Trigonal KNbSe3 from first principles

KNbSe3 was built from LiTaO3 (P-1) by replacing Ta by Nb, then replacing Li by K, then replacing O by Se.

We optimised the atoms and lattice with plane-wave r2SCAN in our DFT code, keeping the symmetry. We then ran the hybrid HSE06 (our DFT code) on the result. For comparison we relaxed it with PBEsol (our DFT code) and r2SCAN+D3(BJ) (our DFT code).

Computing times, on virtual CPUs of a shared AMD EPYC server
Method | k-points | One run
r2SCAN (our DFT code) | 5×5×5 | 75 s on 1 CPU
PBEsol (our DFT code) | 5×5×5 | 38 s on 1 CPU
r2SCAN+D3(BJ) (our DFT code) | 5×5×5 | 46 s on 1 CPU
mTASK (VASP) | 5×5×5 | not given
HSE03 (our DFT code) | 3×3×3 | 31 s on 2 CPUs
HSE06 (our DFT code) | 3×3×3 | 38 s on 2 CPUs
One run is the wall time to compute the 10-atom cell from scratch, at fixed geometry with those k-points, plus any analysis of its bands, orbitals and charges, which differs between methods.

Trigonal, R-3 (No. 148, hexagonal axes), with a = 6.940 Å, c = 21.025 Å
K 6c (0, 0, 0.3771)
Se 18f (0.3429, 0.2233, 0.0908)
Nb 6c (0, 0, 0.1571)

K has 6 Se at 3.26 to 3.45 Å; Nb has 6 Se at 2.51 to 2.67 Å.

At 0 K, r2SCAN finds no imaginary vibration at the zone centre. The machine-learned potential MACE-MPA-0 relaxes the crystal into a higher symmetry, or very nearly so.

Property | Method and value
Band gap (eV) | r2SCAN gives 1.22, HSE06 gives 1.64, PBEsol gives 0.94, r2SCAN+D3(BJ) gives 1.20
Formation energy (eV/atom) | r2SCAN gives −1.061, PBEsol gives −0.861, r2SCAN+D3(BJ) gives −1.046
Volume per atom (Å³) | r2SCAN gives 29.23, PBEsol gives 27.96, r2SCAN+D3(BJ) gives 28.03
Mean static permittivity | r2SCAN gives 13.9
Bulk modulus (GPa) | PBEsol gives 21
Harmonic-mean electron mass (m_e) | r2SCAN gives 2.036
Harmonic-mean hole mass (m_e) | PBEsol gives 0.48
Mean electronic permittivity | r2SCAN gives 8.32
Shear modulus (GPa) | PBEsol gives 10
Debye temperature from elasticity (K) | PBEsol gives 166
Highest TO phonon at Γ (cm⁻¹) | r2SCAN gives 269, PBEsol gives 267, r2SCAN+D3(BJ) gives 272

In r2SCAN the gap is indirect; the valence edge is mainly Se p.